Relaxed structures: Nb3Au

In Nb3Au, one Au atom in 8 was replaced by Ni or Pt. All runs used one cell of 32 atoms, in which the atoms and the lattice relaxed.

Ni substituting for Au in Nb3Au (Pm-3n), 1 in 8, relaxed in PBEsol (VASP):
{"group": "Im-3", "cell": {"a": 10.307}, "sites": [["Au", "6b", 0, 0, 0.5], ["Au", "8c", 0.25, 0.25, 0.25], ["Nb", "24g", 0, 0.244, 0.1231], ["Nb", "24g", 0, 0.2515, 0.3748], ["Ni", "2a", 0, 0, 0]]}

Pt substituting for Au in Nb3Au (Pm-3n), 1 in 8, relaxed in PBEsol (VASP):
{"group": "Im-3", "cell": {"a": 10.33}, "sites": [["Au", "6b", 0, 0, 0.5], ["Au", "8c", 0.25, 0.25, 0.25], ["Nb", "24g", 0, 0.2487, 0.1235], ["Nb", "24g", 0, 0.2492, 0.3747], ["Pt", "2a", 0, 0, 0]]}
